Trigonal Y4InAl2N7 from first principles

This crystal was modelled from Sc4InAl2N7 (R3m; itself made from ScN by substitution) by replacing Sc by Y.

Structure relaxed by r2SCAN in our DFT code. Also run on that structure: the hybrid HSE06 (our DFT code). Relaxed separately: PBEsol (our DFT code).

Computing times, on virtual CPUs of a shared AMD EPYC server
Method | k-points | One run
r2SCAN (our DFT code) | 8×8×8 | 3 min on 1 CPU
PBEsol (our DFT code) | 8×8×8 | 77 s on 1 CPU
r2SCAN+rVV10 (our DFT code) | 8×8×8 | 87 s on 4 CPUs
HSE06 (our DFT code) | 5×5×5 | 77 s on 2 CPUs
PBEsol0 (our DFT code) | 5×5×5 | 1.7 min on 2 CPUs
One run is the wall time to compute the 14-atom cell from scratch, at fixed geometry with those k-points, plus any analysis of its bands, orbitals and charges, which differs between methods.

data_Y4InAl2N7
_symmetry_space_group_name_H-M 'R3m'
_symmetry_Int_Tables_number 160
_cell_length_a 3.308
_cell_length_b 3.308
_cell_length_c 55.483
_cell_angle_alpha 90
_cell_angle_beta 90
_cell_angle_gamma 120
loop_
_atom_site_label
_atom_site_fract_x
_atom_site_fract_y
_atom_site_fract_z
N1 0 0 0.3594
N2 0 0 0.0767
N3 0 0 0.7835
N4 0 0 0.5015
N5 0 0 0.2082
N6 0 0 0.9265
N7 0 0 0.6443
Al1 0 0 0.4301
Al2 0 0 0.8548
Y1 0 0 0.7177
Y2 0 0 0.1425
Y3 0 0 0.5671
Y4 0 0 0.2859
In1 0 0 0.0018

At 0 K, r2SCAN finds no imaginary vibration at the zone centre.

Property | Method and value
Band gap (eV) | r2SCAN gives 1.28, HSE06 gives 1.87, PBEsol gives 0.81
Formation energy (eV/atom) | r2SCAN gives −1.343, PBEsol gives −1.255
Volume per atom (Å³) | r2SCAN gives 12.52, PBEsol gives 12.34
Mean static permittivity | PBEsol gives 40.3
Bulk modulus (GPa) | PBEsol gives 186
Harmonic-mean electron mass (m_e) | r2SCAN gives 0.432, PBEsol gives 0.386

In r2SCAN the gap is indirect; the valence edge is mainly N p; the conduction edge is mainly Y d. The hybrid PBEsol0 in our DFT code disagrees on the band gap, giving 2.48 eV. LMBJ in the program VASP has no result, as it failed a test of convergence.